Relaxed structures: Se

A uniaxial stress strained pure Se along [0001]. Positive strain is tensile. The atoms and the rest of the lattice relaxed, so that the only stress is the imposed one.

Se (P3121), relaxed in HSE06+D3(BJ) (our DFT code):
{"group": "P3_121", "cell": {"a": 4.187, "c": 4.976}, "sites": [["Se", "3a", 0, 0.2336, "2/3"]]}

Se (P3121), +1% uniaxial strain along [0001], relaxed in r2SCAN+D3(BJ) (our DFT code):
{"group": "P3_121", "cell": {"a": 4.295, "c": 5.071}, "sites": [["Se", "3a", 0, 0.2267, "2/3"]]}

Se (P3121), +1% uniaxial strain along [0001], relaxed in rVV10 (our DFT code):
{"group": "P3_121", "cell": {"a": 4.205, "c": 5.239}, "sites": [["Se", "3a", 0, 0.2401, "2/3"]]}

Se (P3121), +1% uniaxial strain along [0001], relaxed in LDA (VASP) (doubtful: it relaxed to a cell whose proportions differ from the given one's by over 8%):
{"group": "P3_121", "cell": {"a": 3.919, "c": 5.188}, "sites": [["Se", "3a", 0, 0.2568, "2/3"]]}

Se (P3121), +1% uniaxial strain along [0001], relaxed in r2SCAN+rVV10 (our DFT code):
{"group": "P3_121", "cell": {"a": 4.268, "c": 5.087}, "sites": [["Se", "3a", 0, 0.2286, "2/3"]]}

Se (P3121), +1% uniaxial strain along [0001], relaxed in HSE06+D3(BJ) (our DFT code):
{"group": "P3_121", "cell": {"a": 4.157, "c": 5.028}, "sites": [["Se", "3a", 0, 0.2338, "2/3"]]}

Se (P3121), +1% uniaxial strain along [0001], relaxed in rev-vdW-DF2 (CP2K):
{"group": "P3_121", "cell": {"a": 4.124, "c": 5.222}, "sites": [["Se", "3a", 0, 0.2452, "2/3"]]}

Se (P3121), +2% uniaxial strain along [0001], relaxed in r2SCAN+D3(BJ) (our DFT code):
{"group": "P3_121", "cell": {"a": 4.265, "c": 5.121}, "sites": [["Se", "3a", 0, 0.227, "2/3"]]}

Se (P3121), +2% uniaxial strain along [0001], relaxed in rVV10 (our DFT code):
{"group": "P3_121", "cell": {"a": 4.182, "c": 5.291}, "sites": [["Se", "3a", 0, 0.24, "2/3"]]}

Se (P3121), +2% uniaxial strain along [0001], relaxed in LDA (VASP) (doubtful: it relaxed to a cell whose proportions differ from the given one's by over 8%):
{"group": "P3_121", "cell": {"a": 3.899, "c": 5.239}, "sites": [["Se", "3a", 0, 0.2566, "2/3"]]}

Se (P3121), +2% uniaxial strain along [0001], relaxed in r2SCAN+rVV10 (our DFT code):
{"group": "P3_121", "cell": {"a": 4.238, "c": 5.138}, "sites": [["Se", "3a", 0, 0.2288, "2/3"]]}

Se (P3121), +2% uniaxial strain along [0001], relaxed in HSE06+D3(BJ) (our DFT code):
{"group": "P3_121", "cell": {"a": 4.128, "c": 5.078}, "sites": [["Se", "3a", 0, 0.2341, "2/3"]]}

Se (P3121), +2% uniaxial strain along [0001], relaxed in rev-vdW-DF2 (CP2K):
{"group": "P3_121", "cell": {"a": 4.101, "c": 5.274}, "sites": [["Se", "3a", 0, 0.2452, "2/3"]]}

Se (P3121), +3% uniaxial strain along [0001], relaxed in r2SCAN+D3(BJ) (our DFT code):
{"group": "P3_121", "cell": {"a": 4.236, "c": 5.171}, "sites": [["Se", "3a", 0, 0.2272, "2/3"]]}

Se (P3121), +3% uniaxial strain along [0001], relaxed in rVV10 (our DFT code):
{"group": "P3_121", "cell": {"a": 4.161, "c": 5.343}, "sites": [["Se", "3a", 0, 0.2399, "2/3"]]}

Se (P3121), +3% uniaxial strain along [0001], relaxed in LDA (VASP) (doubtful: it relaxed to a cell whose proportions differ from the given one's by over 8%):
{"group": "P3_121", "cell": {"a": 3.88, "c": 5.291}, "sites": [["Se", "3a", 0, 0.2563, "2/3"]]}

Se (P3121), +3% uniaxial strain along [0001], relaxed in r2SCAN+rVV10 (our DFT code):
{"group": "P3_121", "cell": {"a": 4.209, "c": 5.188}, "sites": [["Se", "3a", 0, 0.2291, "2/3"]]}

Se (P3121), +3% uniaxial strain along [0001], relaxed in HSE06+D3(BJ) (our DFT code):
{"group": "P3_121", "cell": {"a": 4.099, "c": 5.127}, "sites": [["Se", "3a", 0, 0.2343, "2/3"]]}

Se (P3121), +3% uniaxial strain along [0001], relaxed in rev-vdW-DF2 (CP2K):
{"group": "P3_121", "cell": {"a": 4.079, "c": 5.325}, "sites": [["Se", "3a", 0, 0.2451, "2/3"]]}

Se (P3121), +3% uniaxial strain along [0001], other dimensions held, relaxed in r2SCAN+D3(BJ) (our DFT code):
{"group": "P3_121", "cell": {"a": 4.326, "c": 5.171}, "sites": [["Se", "3a", 0, 0.2219, "2/3"]]}

Se (P3121), +3% uniaxial strain along [0001], other dimensions held, relaxed in rVV10 (our DFT code):
{"group": "P3_121", "cell": {"a": 4.228, "c": 5.343}, "sites": [["Se", "3a", 0, 0.2352, "2/3"]]}

Se (P3121), +3% uniaxial strain along [0001], other dimensions held, relaxed in LDA (VASP) (doubtful: it relaxed to a cell whose proportions differ from the given one's by over 8%):
{"group": "P3_121", "cell": {"a": 3.941, "c": 5.291}, "sites": [["Se", "3a", 0, 0.2511, "2/3"]]}

Se (P3121), +3% uniaxial strain along [0001], other dimensions held, relaxed in r2SCAN+rVV10 (our DFT code):
{"group": "P3_121", "cell": {"a": 4.297, "c": 5.188}, "sites": [["Se", "3a", 0, 0.2237, "2/3"]]}

Se (P3121), +3% uniaxial strain along [0001], other dimensions held, relaxed in HSE06+D3(BJ) (our DFT code):
{"group": "P3_121", "cell": {"a": 4.186, "c": 5.127}, "sites": [["Se", "3a", 0, 0.2289, "2/3"]]}

Se (P3121), +3% uniaxial strain along [0001], other dimensions held, relaxed in rev-vdW-DF2 (CP2K):
{"group": "P3_121", "cell": {"a": 4.149, "c": 5.325}, "sites": [["Se", "3a", 0, 0.2398, "2/3"]]}
